Relaxed structures: TiVSiGe

In TiVSiGe, one Ti atom in 8 (next to 4 Ge, 2 Si and 6 Ti) was replaced by Ag or Ta. All runs used one cell of 32 atoms, in which the atoms and the lattice relaxed.

TiVSiGe (Pmm2), relaxed in r2SCAN:
{"group": "Pmm2", "cell": {"a": 2.899, "b": 8.148, "c": 4.911}, "sites": [["Ge", "2g", 0, 0.2587, 0.6331], ["Si", "2h", 0.5, 0.2607, 0.132], ["Ti", "1a", 0, 0, 0.9735], ["Ti", "1c", 0.5, 0, 0.4642], ["V", "1b", 0, 0.5, 0.9749], ["V", "1d", 0.5, 0.5, 0.4632]]}

TiVSiGe (Pmm2), relaxed in PBE:
{"group": "Pmm2", "cell": {"a": 2.905, "b": 8.191, "c": 4.962}, "sites": [["Ge", "2g", 0, 0.2585, 0.6337], ["Si", "2h", 0.5, 0.2604, 0.1327], ["Ti", "1a", 0, 0, 0.9734], ["Ti", "1c", 0.5, 0, 0.4629], ["V", "1b", 0, 0.5, 0.9746], ["V", "1d", 0.5, 0.5, 0.4623]]}

Ag substituting for Ti (next to 4 Ge, 2 Si and 6 Ti) in TiVSiGe (Pmm2), 1 in 8, relaxed in r2SCAN:
{"group": "Amm2", "cell": {"a": 8.097, "b": 11.351, "c": 10.179}, "sites": [["Ag", "2a", 0, 0, 0.8954], ["Ge", "8f", 0.2592, 0.1236, 0.3095], ["Ge", "8f", 0.2603, 0.1268, 0.8019], ["Si", "4c", 0.2605, 0, 0.5594], ["Si", "4c", 0.2615, 0, 0.0618], ["Si", "8f", 0.2608, 0.2463, 0.0542], ["Ti", "2a", 0, 0, 0.3985], ["Ti", "4d", 0, 0.1225, 0.1436], ["Ti", "4d", 0, 0.1276, 0.6399], ["Ti", "4d", 0, 0.2486, 0.392], ["V", "2b", 0.5, 0, 0.3975], ["V", "2b", 0.5, 0, 0.8954], ["V", "4e", 0.5, 0.1248, 0.1425], ["V", "4e", 0.5, 0.1277, 0.6362], ["V", "4e", 0.5, 0.2481, 0.8941]]}

Ag substituting for Ti (next to 4 Ge, 2 Si and 6 Ti) in TiVSiGe (Pmm2), 1 in 8, relaxed in PBE:
{"group": "Amm2", "cell": {"a": 8.154, "b": 11.545, "c": 10.116}, "sites": [["Ag", "2a", 0, 0, 0.8943], ["Ge", "8f", 0.259, 0.1241, 0.3101], ["Ge", "8f", 0.2608, 0.1265, 0.8029], ["Si", "4c", 0.2599, 0, 0.5594], ["Si", "4c", 0.262, 0, 0.0637], ["Si", "8f", 0.2601, 0.247, 0.0553], ["Ti", "2a", 0, 0, 0.3979], ["Ti", "4d", 0, 0.1228, 0.1426], ["Ti", "4d", 0, 0.128, 0.6389], ["Ti", "4d", 0, 0.2485, 0.3913], ["V", "2b", 0.5, 0, 0.3967], ["V", "2b", 0.5, 0, 0.8961], ["V", "4e", 0.5, 0.1256, 0.1412], ["V", "4e", 0.5, 0.1271, 0.6344], ["V", "4e", 0.5, 0.2487, 0.8936]]}

Ta substituting for Ti (next to 4 Ge, 2 Si and 6 Ti) in TiVSiGe (Pmm2), 1 in 8, relaxed in r2SCAN:
{"group": "Amm2", "cell": {"a": 8.125, "b": 11.657, "c": 9.847}, "sites": [["Ge", "8f", 0.259, 0.1247, 0.308], ["Ge", "8f", 0.26, 0.1267, 0.8078], ["Si", "4c", 0.2613, 0, 0.0601], ["Si", "4c", 0.2618, 0, 0.5575], ["Si", "8f", 0.2611, 0.2485, 0.5602], ["Ta", "2a", 0, 0, 0.893], ["Ti", "2a", 0, 0, 0.3935], ["Ti", "4d", 0, 0.1248, 0.6374], ["Ti", "4d", 0, 0.1262, 0.1395], ["Ti", "4d", 0, 0.2481, 0.3934], ["V", "2b", 0.5, 0, 0.3911], ["V", "2b", 0.5, 0, 0.8933], ["V", "4e", 0.5, 0.1242, 0.6376], ["V", "4e", 0.5, 0.1254, 0.1362], ["V", "4e", 0.5, 0.2496, 0.3947]]}

Ta substituting for Ti (next to 4 Ge, 2 Si and 6 Ti) in TiVSiGe (Pmm2), 1 in 8, relaxed in PBE:
{"group": "Amm2", "cell": {"a": 8.171, "b": 11.589, "c": 10.024}, "sites": [["Ge", "8f", 0.2585, 0.1248, 0.3072], ["Ge", "8f", 0.26, 0.1266, 0.8071], ["Si", "4c", 0.2611, 0, 0.0595], ["Si", "4c", 0.2611, 0, 0.5566], ["Si", "8f", 0.2609, 0.2484, 0.5588], ["Ta", "2a", 0, 0, 0.8943], ["Ti", "2a", 0, 0, 0.3946], ["Ti", "4d", 0, 0.1248, 0.6381], ["Ti", "4d", 0, 0.1262, 0.1401], ["Ti", "4d", 0, 0.2488, 0.3945], ["V", "2b", 0.5, 0, 0.3925], ["V", "2b", 0.5, 0, 0.8948], ["V", "4e", 0.5, 0.1238, 0.6385], ["V", "4e", 0.5, 0.1258, 0.1375], ["V", "4e", 0.5, 0.2494, 0.3948]]}
